Relaxed structures: PtNi3Al4

Hydrostatic pressure was applied to PtNi3Al4. The atoms and the lattice relaxed at each pressure.

PtNi3Al4 (R3), at 1.5 GPa, relaxed in PBEsol (VASP):
{"group": "R3", "cell": {"a": 6.564, "c": 8.083}, "sites": [["Al", "3a", 0, 0, 0.6639], ["Al", "9b", 0.0333, 0.2648, 0.1108], ["Ni", "9b", 0.0995, 0.696, 0.5493], ["Pt", "3a", 0, 0, 0.3558]]}

PtNi3Al4 (R3), at 3 GPa, relaxed in PBEsol (VASP):
{"group": "R3", "cell": {"a": 6.546, "c": 8.062}, "sites": [["Al", "3a", 0, 0, 0.6639], ["Al", "9b", 0.0332, 0.2647, 0.1107], ["Ni", "9b", 0.0995, 0.6962, 0.5494], ["Pt", "3a", 0, 0, 0.3558]]}

PtNi3Al4 (R3), at 6 GPa, relaxed in PBEsol (VASP):
{"group": "R3", "cell": {"a": 6.511, "c": 8.023}, "sites": [["Al", "3a", 0, 0, 0.664], ["Al", "9b", 0.0329, 0.2645, 0.1107], ["Ni", "9b", 0.0996, 0.6965, 0.5494], ["Pt", "3a", 0, 0, 0.3556]]}
